Relaxed structures: Mg3TaIr4

In Mg3TaIr4, every Ta atom was replaced by Ti, Zr or Nb. Each began in the structure of Mg3TaIr4, and the atoms and the lattice relaxed within its symmetry.

Mg3TaIr4 (P4/mmm), relaxed in BEEF-vdW (VASP):
{"group": "P4/mmm", "cell": {"a": 4.435, "c": 6.301}, "sites": [["Ir", "4i", 0, 0.5, 0.2537], ["Mg", "1a", 0, 0, 0], ["Mg", "1b", 0, 0, 0.5], ["Mg", "1c", 0.5, 0.5, 0], ["Ta", "1d", 0.5, 0.5, 0.5]]}

Mg3TaIr4 (P4/mmm), relaxed in LAK (VASP):
{"group": "P4/mmm", "cell": {"a": 4.416, "c": 6.259}, "sites": [["Ir", "4i", 0, 0.5, 0.2521], ["Mg", "1a", 0, 0, 0], ["Mg", "1b", 0, 0, 0.5], ["Mg", "1c", 0.5, 0.5, 0], ["Ta", "1d", 0.5, 0.5, 0.5]]}

Mg3TiIr4 (P4/mmm), relaxed in PBEsol (our DFT code):
{"group": "P4/mmm", "cell": {"a": 4.333, "c": 6.18}, "sites": [["Ir", "4i", 0, 0.5, 0.2559], ["Mg", "1a", 0, 0, 0], ["Mg", "1b", 0, 0, 0.5], ["Mg", "1c", 0.5, 0.5, 0], ["Ti", "1d", 0.5, 0.5, 0.5]]}

Mg3TiIr4 (P4/mmm), relaxed in BEEF-vdW (VASP):
{"group": "P4/mmm", "cell": {"a": 4.397, "c": 6.268}, "sites": [["Ir", "4i", 0, 0.5, 0.2561], ["Mg", "1a", 0, 0, 0], ["Mg", "1b", 0, 0, 0.5], ["Mg", "1c", 0.5, 0.5, 0], ["Ti", "1d", 0.5, 0.5, 0.5]]}

Mg3TiIr4 (P4/mmm), relaxed in LAK (VASP):
{"group": "P4/mmm", "cell": {"a": 4.383, "c": 6.205}, "sites": [["Ir", "4i", 0, 0.5, 0.2542], ["Mg", "1a", 0, 0, 0], ["Mg", "1b", 0, 0, 0.5], ["Mg", "1c", 0.5, 0.5, 0], ["Ti", "1d", 0.5, 0.5, 0.5]]}

Mg3ZrIr4 (P4/mmm), relaxed in BEEF-vdW (VASP):
{"group": "P4/mmm", "cell": {"a": 4.485, "c": 6.366}, "sites": [["Ir", "4i", 0, 0.5, 0.2458], ["Mg", "1a", 0, 0, 0], ["Mg", "1b", 0, 0, 0.5], ["Mg", "1c", 0.5, 0.5, 0], ["Zr", "1d", 0.5, 0.5, 0.5]]}

Mg3ZrIr4 (P4/mmm), relaxed in LAK (VASP):
{"group": "P4/mmm", "cell": {"a": 4.476, "c": 6.316}, "sites": [["Ir", "4i", 0, 0.5, 0.2434], ["Mg", "1a", 0, 0, 0], ["Mg", "1b", 0, 0, 0.5], ["Mg", "1c", 0.5, 0.5, 0], ["Zr", "1d", 0.5, 0.5, 0.5]]}

Mg3NbIr4 (P4/mmm), relaxed in BEEF-vdW (VASP):
{"group": "P4/mmm", "cell": {"a": 4.435, "c": 6.307}, "sites": [["Ir", "4i", 0, 0.5, 0.2533], ["Mg", "1a", 0, 0, 0], ["Mg", "1b", 0, 0, 0.5], ["Mg", "1c", 0.5, 0.5, 0], ["Nb", "1d", 0.5, 0.5, 0.5]]}

Mg3NbIr4 (P4/mmm), relaxed in LAK (VASP):
{"group": "P4/mmm", "cell": {"a": 4.42, "c": 6.263}, "sites": [["Ir", "4i", 0, 0.5, 0.2514], ["Mg", "1a", 0, 0, 0], ["Mg", "1b", 0, 0, 0.5], ["Mg", "1c", 0.5, 0.5, 0], ["Nb", "1d", 0.5, 0.5, 0.5]]}

Mg3ZrIr4 (P4/mmm), held on the lattice of Mg3TaIr4, relaxed in r2SCAN (our DFT code):
{"group": "P4/mmm", "cell": {"a": 4.387, "c": 6.23}, "sites": [["Ir", "4i", 0, 0.5, 0.2438], ["Mg", "1a", 0, 0, 0], ["Mg", "1b", 0, 0, 0.5], ["Mg", "1c", 0.5, 0.5, 0], ["Zr", "1d", 0.5, 0.5, 0.5]]}

Mg3ZrIr4 (P4/mmm), held on the lattice of Mg3TaIr4, relaxed in PBEsol (our DFT code):
{"group": "P4/mmm", "cell": {"a": 4.373, "c": 6.217}, "sites": [["Ir", "4i", 0, 0.5, 0.2444], ["Mg", "1a", 0, 0, 0], ["Mg", "1b", 0, 0, 0.5], ["Mg", "1c", 0.5, 0.5, 0], ["Zr", "1d", 0.5, 0.5, 0.5]]}

Mg3ZrIr4 (P4/mmm), held on the lattice of Mg3TaIr4, relaxed in BEEF-vdW (VASP):
{"group": "P4/mmm", "cell": {"a": 4.435, "c": 6.301}, "sites": [["Ir", "4i", 0, 0.5, 0.2447], ["Mg", "1a", 0, 0, 0], ["Mg", "1b", 0, 0, 0.5], ["Mg", "1c", 0.5, 0.5, 0], ["Zr", "1d", 0.5, 0.5, 0.5]]}

Mg3ZrIr4 (P4/mmm), held on the lattice of Mg3TaIr4, relaxed in LAK (VASP):
{"group": "P4/mmm", "cell": {"a": 4.416, "c": 6.26}, "sites": [["Ir", "4i", 0, 0.5, 0.2425], ["Mg", "1a", 0, 0, 0], ["Mg", "1b", 0, 0, 0.5], ["Mg", "1c", 0.5, 0.5, 0], ["Zr", "1d", 0.5, 0.5, 0.5]]}
